Trigonal Tb2Gd2Fe3C6 from first principles

The starting structure is that of Tb4Fe3B6 (R-3m), with the Tb on one of its sites replaced by Gd, and B replaced by C.

VASP relaxed the atoms and the lattice in PBE+U, with PBE PAW potentials (C, Fe_pv, Gd, Tb_3), a 520 eV cutoff, Gaussian smearing of 0.1 eV, U = 6 eV on Gd f and 6×6×6 k-points along the computed cell's own vectors. The spins are collinear and spin–orbit coupling is left out, so no moment has an orbital part. An atom's moment is the part within a sphere round it, so the atoms' moments needn't add up to the cell's. In a test, such moments on V to Ni lay typically 0.2 to 0.4 μB from measured ordered moments. In a test, a search of spin orders like the one below ended with antiparallel spins for three in four known antiferromagnets, and with parallel ones for seven in eight ferromagnets.

Computing times, on virtual CPUs of a shared Intel Xeon server
Method | k-points | Work | Runs | Total CPU time
PBE+U (VASP) | 6×6×6 | 1 cell of 13 atoms, relaxed | 6 | 5.9 h
A total includes any relaxation, mostly from another method's geometry, and further runs for band edges, spin states, other properties or references, whose cells and meshes can differ.

A machine-learned potential finds that the relaxed structure, once disturbed, distorts and gains about 222 meV per atom or more. The 4f electrons of Tb are frozen in the core, as in Tb³⁺, so no computed moment includes theirs. By Hund's rules the free ion has 9 μB, from spin and orbit together, and a crystal's field can lower that. The PBE+U formation energy is against the pure elements, each relaxed by the same method, and has no fitted corrections. In a test on known compounds, such values lay typically 0.05 eV per atom from measured enthalpies, and over 0.18 in one case of ten.

The crystal is trigonal (R-3m). Its 13-atom cell in POSCAR format:
Tb2Gd2Fe3C6
1.0
-5.5318 0 0
2.7659 -4.7907 0
2.7659 1.5969 7.2294
C Fe Gd Tb
6 3 2 2
Direct
0.7376 0.5 0.5
0.2624 0.7624 0.5
0 0.2376 0.5
0.7376 0.2376 0.5
0 0.7624 0.5
0.2624 0.5 0.5
0 0 0
0.777 0.8885 0.6655
0.223 0.1115 0.3345
0.5169 0.7584 0.2753
0.4831 0.2416 0.7247
0.1953 0.5976 0.7929
0.8047 0.4024 0.2071

Spin moments in μB, without the 4f electrons of Tb, in the same order of atoms:
PBE+U: −0.03 −0.03 −0.03 −0.03 −0.03 −0.03 −2.97 −2.54 −2.54 7.03 7.03 0.30 0.30

Net spin moment of the 13-atom cell, without the 4f electrons of Tb: PBE+U gives 7.78 μB
Formation energy: PBE+U gives 0.504 eV/atom
Volume: PBE+U gives 14.74 Å³ per atom

In PBE+U the state given has antiparallel spins that don't cancel, and no gap or one of under 0.1 eV. Its spins started with sizes of 3 μB on Fe and 7 μB on Gd. The crystal was first relaxed from a start with the spin of Gd opposed to those of the 3d metals, and two other patterns of signs were then tried at that geometry. The first state is the one given. The nearest other had parallel spins, with a net moment of 21.10 μB for this cell, and lay 54 meV per atom of Fe or Gd above it. An order that wasn't tried may lie lower. The relaxation kept the symmetry of the atoms and their starting spins. Any distortions of under 0.02 Å were then averaged out.

As the formation energy is positive, the crystal is unstable against its elements in this method.